Relaxed structures: Ru6Ir

Hydrostatic pressure was applied to Ru6Ir. The atoms and the lattice relaxed at each pressure.

Ru6Ir (P-3m1), relaxed in PBEsol (Quantum ESPRESSO):
{"group": "P-3m1", "cell": {"a": 2.694, "c": 29.873}, "sites": [["Ir", "2d", "1/3", "2/3", 0.6077], ["Ru", "2d", "1/3", "2/3", 0.0355], ["Ru", "2d", "1/3", "2/3", 0.1778], ["Ru", "2d", "1/3", "2/3", 0.3191], ["Ru", "2d", "1/3", "2/3", 0.4652], ["Ru", "2d", "1/3", "2/3", 0.7512], ["Ru", "2d", "1/3", "2/3", 0.8935]]}

Ru6Ir (P-3m1), relaxed in PW91 (SIESTA):
{"group": "P-3m1", "cell": {"a": 2.733, "c": 30.284}, "sites": [["Ir", "2d", "1/3", "2/3", 0.6077], ["Ru", "2d", "1/3", "2/3", 0.0355], ["Ru", "2d", "1/3", "2/3", 0.1779], ["Ru", "2d", "1/3", "2/3", 0.3194], ["Ru", "2d", "1/3", "2/3", 0.4651], ["Ru", "2d", "1/3", "2/3", 0.751], ["Ru", "2d", "1/3", "2/3", 0.8934]]}

Ru6Ir (P-3m1), at 1.5 GPa, relaxed in PBEsol (Quantum ESPRESSO):
{"group": "P-3m1", "cell": {"a": 2.69, "c": 29.835}, "sites": [["Ir", "2d", "1/3", "2/3", 0.6077], ["Ru", "2d", "1/3", "2/3", 0.0355], ["Ru", "2d", "1/3", "2/3", 0.1778], ["Ru", "2d", "1/3", "2/3", 0.3191], ["Ru", "2d", "1/3", "2/3", 0.4651], ["Ru", "2d", "1/3", "2/3", 0.7512], ["Ru", "2d", "1/3", "2/3", 0.8935]]}

Ru6Ir (P-3m1), at 1.5 GPa, relaxed in PW91 (SIESTA):
{"group": "P-3m1", "cell": {"a": 2.729, "c": 30.24}, "sites": [["Ir", "2d", "1/3", "2/3", 0.6077], ["Ru", "2d", "1/3", "2/3", 0.0355], ["Ru", "2d", "1/3", "2/3", 0.1779], ["Ru", "2d", "1/3", "2/3", 0.3194], ["Ru", "2d", "1/3", "2/3", 0.4651], ["Ru", "2d", "1/3", "2/3", 0.751], ["Ru", "2d", "1/3", "2/3", 0.8934]]}

Ru6Ir (P-3m1), at 3 GPa, relaxed in PBEsol (Quantum ESPRESSO):
{"group": "P-3m1", "cell": {"a": 2.686, "c": 29.797}, "sites": [["Ir", "2d", "1/3", "2/3", 0.6078], ["Ru", "2d", "1/3", "2/3", 0.0355], ["Ru", "2d", "1/3", "2/3", 0.1777], ["Ru", "2d", "1/3", "2/3", 0.3191], ["Ru", "2d", "1/3", "2/3", 0.4651], ["Ru", "2d", "1/3", "2/3", 0.7513], ["Ru", "2d", "1/3", "2/3", 0.8935]]}

Ru6Ir (P-3m1), at 3 GPa, relaxed in PW91 (SIESTA):
{"group": "P-3m1", "cell": {"a": 2.725, "c": 30.196}, "sites": [["Ir", "2d", "1/3", "2/3", 0.6077], ["Ru", "2d", "1/3", "2/3", 0.0355], ["Ru", "2d", "1/3", "2/3", 0.1779], ["Ru", "2d", "1/3", "2/3", 0.3194], ["Ru", "2d", "1/3", "2/3", 0.4651], ["Ru", "2d", "1/3", "2/3", 0.751], ["Ru", "2d", "1/3", "2/3", 0.8934]]}

Ru6Ir (P-3m1), at 6 GPa, relaxed in PBEsol (Quantum ESPRESSO):
{"group": "P-3m1", "cell": {"a": 2.679, "c": 29.724}, "sites": [["Ir", "2d", "1/3", "2/3", 0.6078], ["Ru", "2d", "1/3", "2/3", 0.0355], ["Ru", "2d", "1/3", "2/3", 0.1778], ["Ru", "2d", "1/3", "2/3", 0.3191], ["Ru", "2d", "1/3", "2/3", 0.4651], ["Ru", "2d", "1/3", "2/3", 0.7513], ["Ru", "2d", "1/3", "2/3", 0.8935]]}

Ru6Ir (P-3m1), at 6 GPa, relaxed in r2SCAN (VASP):
{"group": "P-3m1", "cell": {"a": 2.692, "c": 29.849}, "sites": [["Ir", "2d", "1/3", "2/3", 0.6078], ["Ru", "2d", "1/3", "2/3", 0.0354], ["Ru", "2d", "1/3", "2/3", 0.1777], ["Ru", "2d", "1/3", "2/3", 0.3188], ["Ru", "2d", "1/3", "2/3", 0.4652], ["Ru", "2d", "1/3", "2/3", 0.7514], ["Ru", "2d", "1/3", "2/3", 0.8936]]}

Ru6Ir (P-3m1), at 6 GPa, relaxed in PW91 (SIESTA):
{"group": "P-3m1", "cell": {"a": 2.717, "c": 30.106}, "sites": [["Ir", "2d", "1/3", "2/3", 0.6077], ["Ru", "2d", "1/3", "2/3", 0.0355], ["Ru", "2d", "1/3", "2/3", 0.1779], ["Ru", "2d", "1/3", "2/3", 0.3194], ["Ru", "2d", "1/3", "2/3", 0.4651], ["Ru", "2d", "1/3", "2/3", 0.751], ["Ru", "2d", "1/3", "2/3", 0.8934]]}
